Relaxed structures: CaZn2Sb2

One point defect at a time was put into CaZn2Sb2: Ca vacancy; Zn vacancy. The perfect cell has 30 atoms. Its lattice was held, and the atoms relaxed.

A neutral Ca vacancy in CaZn2Sb2 (P-3m1), 30-atom cell, relaxed in PBEsol (VASP):
{"group": "P-31m", "cell": {"a": 7.652, "c": 14.683}, "sites": [["Ca", "1b", 0, 0, 0.5], ["Ca", "2c", "1/3", "2/3", 0], ["Ca", "2d", "1/3", "2/3", 0.5], ["Sb", "6k", 0, 0.3194, 0.8763], ["Sb", "6k", 0, 0.3319, 0.3707], ["Zn", "6k", 0, 0.3355, 0.6908], ["Zn", "6k", 0, 0.3472, 0.1801]]}

A neutral Zn vacancy in CaZn2Sb2 (P-3m1), 30-atom cell, relaxed in PBEsol (VASP):
{"group": "P31m", "cell": {"a": 7.652, "c": 14.683}, "sites": [["Ca", "3c", 0, 0.6599, 0.5052], ["Ca", "3c", 0, 0.6648, 0.9969], ["Sb", "1a", 0, 0, 0.376], ["Sb", "1a", 0, 0, 0.8746], ["Sb", "2b", "1/3", "2/3", 0.3726], ["Sb", "2b", "1/3", "2/3", 0.8667], ["Sb", "3c", 0, 0.3131, 0.6335], ["Sb", "3c", 0, 0.3319, 0.1287], ["Zn", "1a", 0, 0, 0.1877], ["Zn", "2b", "1/3", "2/3", 0.1838], ["Zn", "2b", "1/3", "2/3", 0.6729], ["Zn", "3c", 0, 0.3248, 0.8139], ["Zn", "3c", 0, 0.3318, 0.3172]]}
